Relaxed structures: BaNbO3

In BaNbO3, a fraction x of the Nb atoms was replaced by Ta. Every composition used one cell of 10 atoms with 2 of these sites, and the atoms and the lattice relaxed.

Ba2TaNbO6 (Fm-3m), relaxed in LDA (ABINIT):
{"group": "Fm-3m", "cell": {"a": 8.078}, "sites": [["Ba", "8c", 0.25, 0.25, 0.25], ["Nb", "4b", 0, 0, 0.5], ["O", "24e", 0, 0, 0.2478], ["Ta", "4a", 0, 0, 0]]}

Ba2TaNbO6 (Fm-3m), relaxed in rMS-RPBEl (VASP):
{"group": "Fm-3m", "cell": {"a": 8.237}, "sites": [["Ba", "8c", 0.25, 0.25, 0.25], ["Nb", "4b", 0, 0, 0.5], ["O", "24e", 0, 0, 0.248], ["Ta", "4a", 0, 0, 0]]}

BaTaO3 (Pm-3m), relaxed in rMS-RPBEl (VASP):
{"group": "Pm-3m", "cell": {"a": 4.114}, "sites": [["Ba", "1a", 0, 0, 0], ["O", "3c", 0, 0.5, 0.5], ["Ta", "1b", 0.5, 0.5, 0.5]]}
